Relaxed structures: In4GaAsSb4

In In4GaAsSb4, every As atom was replaced by N or P. Each began in the structure of In4GaAsSb4, and the atoms and the lattice relaxed within its symmetry.

In4GaAsSb4 (Cm), relaxed in PBEsol (VASP):
{"group": "Cm", "cell": {"a": 14.87, "b": 4.493, "c": 10.984, "beta": 119.36}, "sites": [["As", "2a", 0.2986, 0.5, 0.4375], ["Ga", "2a", 0.3015, 0.5, 0.2146], ["In", "2a", 0.1074, 0.5, 0.398], ["In", "2a", 0.2007, 0, 0.8114], ["In", "2a", 0.3905, 0, 0.5768], ["In", "2a", 0.4999, 0.5, 0.9992], ["Sb", "2a", 0.1002, 0.5, 0.6496], ["Sb", "2a", 0.2104, 0, 0.0741], ["Sb", "2a", 0.3983, 0, 0.8386], ["Sb", "2a", 0.4925, 0.5, 0.2503]]}

In4GaNSb4 (Cm), relaxed in PBEsol (VASP):
{"group": "Cm", "cell": {"a": 14.257, "b": 4.332, "c": 10.574, "beta": 119.66}, "sites": [["Ga", "2a", 0.3076, 0.5, 0.2579], ["In", "2a", 0.1392, 0.5, 0.4031], ["In", "2a", 0.1942, 0, 0.8183], ["In", "2a", 0.3676, 0, 0.5319], ["In", "2a", 0.4926, 0.5, 0.9933], ["N", "2a", 0.3028, 0.5, 0.4377], ["Sb", "2a", 0.0928, 0.5, 0.6355], ["Sb", "2a", 0.2158, 0, 0.0964], ["Sb", "2a", 0.3879, 0, 0.8138], ["Sb", "2a", 0.4995, 0.5, 0.2622]]}

In4GaPSb4 (Cm), relaxed in r2SCAN (VASP):
{"group": "Cm", "cell": {"a": 14.828, "b": 4.481, "c": 10.955, "beta": 119.28}, "sites": [["Ga", "2a", 0.3026, 0.5, 0.2223], ["In", "2a", 0.1126, 0.5, 0.3984], ["In", "2a", 0.1996, 0, 0.8125], ["In", "2a", 0.3869, 0, 0.5696], ["In", "2a", 0.4987, 0.5, 0.9977], ["P", "2a", 0.2993, 0.5, 0.4374], ["Sb", "2a", 0.0989, 0.5, 0.6475], ["Sb", "2a", 0.2113, 0, 0.0782], ["Sb", "2a", 0.3965, 0, 0.8345], ["Sb", "2a", 0.4937, 0.5, 0.252]]}

In4GaPSb4 (Cm), relaxed in PBEsol (VASP):
{"group": "Cm", "cell": {"a": 14.75, "b": 4.46, "c": 10.899, "beta": 119.3}, "sites": [["Ga", "2a", 0.3025, 0.5, 0.2224], ["In", "2a", 0.1128, 0.5, 0.3982], ["In", "2a", 0.1994, 0, 0.8127], ["In", "2a", 0.3868, 0, 0.5693], ["In", "2a", 0.4985, 0.5, 0.9975], ["P", "2a", 0.2996, 0.5, 0.4381], ["Sb", "2a", 0.0989, 0.5, 0.6473], ["Sb", "2a", 0.2113, 0, 0.0784], ["Sb", "2a", 0.3964, 0, 0.8341], ["Sb", "2a", 0.4937, 0.5, 0.252]]}
